Relaxed structures: TaV2NbSi4

Hydrostatic pressure was applied to TaV2NbSi4. The atoms and the lattice relaxed at each pressure.

TaV2NbSi4 (Pmmm), at 4 GPa, relaxed in PBEsol (VASP):
{"group": "Pmmm", "cell": {"a": 3.359, "b": 4.356, "c": 7.535}, "sites": [["Nb", "1e", 0, 0.5, 0], ["Si", "2q", 0, 0, 0.2499], ["Si", "2t", 0.5, 0.5, 0.2494], ["Ta", "1g", 0, 0.5, 0.5], ["V", "1b", 0.5, 0, 0], ["V", "1d", 0.5, 0, 0.5]]}

TaV2NbSi4 (Pmmm), at 8 GPa, relaxed in PBEsol (VASP):
{"group": "Pmmm", "cell": {"a": 3.339, "b": 4.31, "c": 7.508}, "sites": [["Nb", "1e", 0, 0.5, 0], ["Si", "2q", 0, 0, 0.2499], ["Si", "2t", 0.5, 0.5, 0.2493], ["Ta", "1g", 0, 0.5, 0.5], ["V", "1b", 0.5, 0, 0], ["V", "1d", 0.5, 0, 0.5]]}

TaV2NbSi4 (Pmmm), at 12 GPa, relaxed in PBEsol (VASP):
{"group": "Pmmm", "cell": {"a": 3.321, "b": 4.268, "c": 7.485}, "sites": [["Nb", "1e", 0, 0.5, 0], ["Si", "2q", 0, 0, 0.2499], ["Si", "2t", 0.5, 0.5, 0.2493], ["Ta", "1g", 0, 0.5, 0.5], ["V", "1b", 0.5, 0, 0], ["V", "1d", 0.5, 0, 0.5]]}
